Relaxed structures: TiIr2

Superlattices of TiIr2 and TiRh2 were built with (010) interfaces. Each has n planes of Ir and then n of Rh, and n was varied. Each stands free: its atoms and lattice relaxed, so the two kinds of layer share one in-plane lattice. The two pure crystals are given unstrained, in the same structure.

TiIr2 (C2/m), relaxed in PBEsol:
{"group": "C2/m", "cell": {"a": 8.554, "b": 3.876, "c": 5.386, "beta": 105.85}, "sites": [["Ir", "2a", 0, 0, 0], ["Ir", "2c", 0, 0, 0.5], ["Ir", "4i", 0.1743, 0.5, 0.3295], ["Ti", "4i", 0.1501, 0.5, 0.8186]]}

TiIr2 (C2/m), relaxed in HSE06:
{"group": "C2/m", "cell": {"a": 8.55, "b": 3.879, "c": 5.387, "beta": 105.3}, "sites": [["Ir", "2a", 0, 0, 0], ["Ir", "2c", 0, 0, 0.5], ["Ir", "4i", 0.1755, 0.5, 0.328], ["Ti", "4i", 0.1497, 0.5, 0.8168]]}

TiIrRh (P2/m), 1 + 1 superlattice, relaxed in PBEsol:
{"group": "P2/m", "cell": {"a": 5.358, "b": 3.866, "c": 8.503, "beta": 105.14}, "sites": [["Ir", "1f", 0, 0.5, 0.5], ["Ir", "1h", 0.5, 0.5, 0.5], ["Ir", "2n", 0.3254, 0.5, 0.1757], ["Rh", "1a", 0, 0, 0], ["Rh", "1d", 0.5, 0, 0], ["Rh", "2m", 0.3257, 0, 0.6753], ["Ti", "2m", 0.1866, 0, 0.3523], ["Ti", "2n", 0.1831, 0.5, 0.8507]]}

TiIrRh (P2/m), 1 + 1 superlattice, relaxed in HSE06:
{"group": "P2/m", "cell": {"a": 5.36, "b": 3.866, "c": 8.513, "beta": 104.7}, "sites": [["Ir", "1f", 0, 0.5, 0.5], ["Ir", "1h", 0.5, 0.5, 0.5], ["Ir", "2n", 0.3238, 0.5, 0.1772], ["Rh", "1a", 0, 0, 0], ["Rh", "1d", 0.5, 0, 0], ["Rh", "2m", 0.3234, 0, 0.6765], ["Ti", "2m", 0.1892, 0, 0.3529], ["Ti", "2n", 0.1847, 0.5, 0.8511]]}

TiIrRh (P2/c), 2 + 2 superlattice, relaxed in PBEsol:
{"group": "P2/c", "cell": {"a": 5.362, "b": 7.722, "c": 8.511, "beta": 105.16}, "sites": [["Ir", "2e", 0, 0.1254, 0.75], ["Ir", "2f", 0.5, 0.1237, 0.75], ["Ir", "4g", 0.3258, 0.1248, 0.426], ["Rh", "2e", 0, 0.3753, 0.25], ["Rh", "2f", 0.5, 0.3738, 0.25], ["Rh", "4g", 0.3249, 0.3745, 0.9251], ["Ti", "4g", 0.1824, 0.1271, 0.0998], ["Ti", "4g", 0.1878, 0.3769, 0.6038]]}

TiIrRh (P2/c), 2 + 2 superlattice, relaxed in HSE06:
{"group": "P2/c", "cell": {"a": 5.364, "b": 7.722, "c": 8.522, "beta": 104.71}, "sites": [["Ir", "2e", 0, 0.1257, 0.75], ["Ir", "2f", 0.5, 0.1231, 0.75], ["Ir", "4g", 0.3239, 0.1243, 0.4276], ["Rh", "2e", 0, 0.3758, 0.25], ["Rh", "2f", 0.5, 0.3734, 0.25], ["Rh", "4g", 0.3221, 0.374, 0.9263], ["Ti", "4g", 0.1839, 0.1271, 0.1], ["Ti", "4g", 0.1909, 0.3768, 0.6045]]}

TiRh2 (C2/m), relaxed in r2SCAN:
{"group": "C2/m", "cell": {"a": 8.496, "b": 3.87, "c": 5.36, "beta": 103.85}, "sites": [["Rh", "2a", 0, 0, 0], ["Rh", "2c", 0, 0, 0.5], ["Rh", "4i", 0.1774, 0.5, 0.3168], ["Ti", "4i", 0.1463, 0.5, 0.8087]]}

TiRh2 (C2/m), relaxed in PBEsol:
{"group": "C2/m", "cell": {"a": 8.456, "b": 3.85, "c": 5.33, "beta": 104.31}, "sites": [["Rh", "2a", 0, 0, 0], ["Rh", "2c", 0, 0, 0.5], ["Rh", "4i", 0.1764, 0.5, 0.3199], ["Ti", "4i", 0.1467, 0.5, 0.8105]]}

TiRh2 (C2/m), relaxed in HSE06:
{"group": "C2/m", "cell": {"a": 8.47, "b": 3.846, "c": 5.337, "beta": 103.65}, "sites": [["Rh", "2a", 0, 0, 0], ["Rh", "2c", 0, 0, 0.5], ["Rh", "4i", 0.1777, 0.5, 0.3144], ["Ti", "4i", 0.1463, 0.5, 0.8071]]}
